Magnetic moments of Ba3Co2Ge4O14 (C2)

The starting structure is that of Ba3Fe2Ge4O14 (C2), with Fe replaced by Co.

Method
VASP relaxed the atoms and the lattice in PBE+U, with PBE PAW potentials (O, Co, Ge_d, Ba_sv_GW), a 520 eV cutoff, Gaussian smearing of 0.05 eV, U = 3.32 eV on Co d and 3×3×4 k-points along the computed cell's own vectors. r2SCAN was run once at that geometry, with no U, from the same starting spins. The spins are collinear and spin–orbit coupling is left out, so no moment has an orbital part. An atom's moment is the part within a sphere round it, so the atoms' moments needn't add up to the cell's. In a test, such moments on V to Ni lay typically 0.2 to 0.4 μB from measured ordered moments. In a test, a search of spin orders like the one below ended with antiparallel spins for three in four known antiferromagnets, and with parallel ones for seven in eight ferromagnets.

Computing times, on virtual CPUs of a shared Intel Xeon server
Method | k-points | Work | Runs | Total CPU time
PBE+U (VASP) | 3×3×4 | 1 cell of 23 atoms, relaxed | 18 | 13 h
r2SCAN (VASP) | 3×3×4 | 1 cell of 23 atoms, fixed geometry | 1 | 69 min
A total includes any relaxation, mostly from another method's geometry, and further runs for band edges, spin states, other properties or references, whose cells and meshes can differ.

The PBE+U formation energy is against the pure elements, each relaxed by the same method but with no U on Co. It includes the fitted corrections of Wang et al. (2021) that the Materials Project uses: −0.687 eV for each O and −1.638 eV for each Co. In a test on known compounds, such values lay typically 0.05 eV per atom from measured enthalpies, and over 0.18 in one case of ten. It doesn't show whether the crystal is stable against other compounds.

Structure
The crystal is monoclinic, C2 (No. 5), with a = 15.157 Å, b = 8.387 Å, c = 5.331 Å, β = 92.2°. These and the sites are of the conventional cell, and the computed one has 23 atoms.

Element | Site | Position | Spin moment in PBE+U (μB) | Spin moment in r2SCAN (μB)
O | 4c | 0.0562, 0.8272, 0.2128 | 0.08 | 0.09
O | 4c | 0.0552, 0.1644, 0.2111 | −0.07 | −0.08
O | 4c | 0.0959, 0.0201, 0.7015 | 0.02 | 0.02
O | 4c | 0.1730, 0.4989, 0.1880 | 0.00 | 0.00
O | 4c | 0.3451, 0.1983, 0.3561 | 0.00 | 0.00
O | 4c | 0.0873, 0.3812, 0.6514 | −0.05 | −0.06
O | 4c | 0.2722, 0.4418, 0.6661 | 0.00 | 0.00
Co | 2a | 0, 0.0045, 0 | 3.04 | 2.97
Co | 2b | 0, 0.2080, 1/2 | −3.00 | −2.91
Ge | 4c | 0.3762, 0.3801, 0.5265 | 0.01 | 0.01
Ge | 4c | 0.1670, 0.4994, 0.5110 | −0.01 | −0.01
Ba | 2a | 0, 0.5520, 0 | 0.00 | 0.00
Ba | 4c | 0.2961, 0.7062, 0.0142 | 0.00 | 0.00

Results
Net spin moment of the 23-atom cell: PBE+U gives 0.00 μB, r2SCAN gives 0.00 μB
Formation energy: PBE+U gives −2.328 eV/atom
Volume: PBE+U gives 14.72 Å³ per atom

In PBE+U the state given has antiparallel spins that cancel, and a gap at the computed k-points. Its spins started with sizes of 4 μB on Co. The crystal was first relaxed from a start with parallel spins, and one other pattern of signs was then tried at that geometry. That lay 109 meV per atom of Co below the first state, so it was relaxed in its turn and is the one given. The first had parallel spins, with a net moment of 8.00 μB for this cell. An order that wasn't tried may lie lower. The same was done from low starting moments on Co, which ended 11 meV per atom higher, with up to 2.0 μB on Co. The relaxation kept the symmetry of the atoms and their starting spins. Any distortions of under 0.02 Å were then averaged out.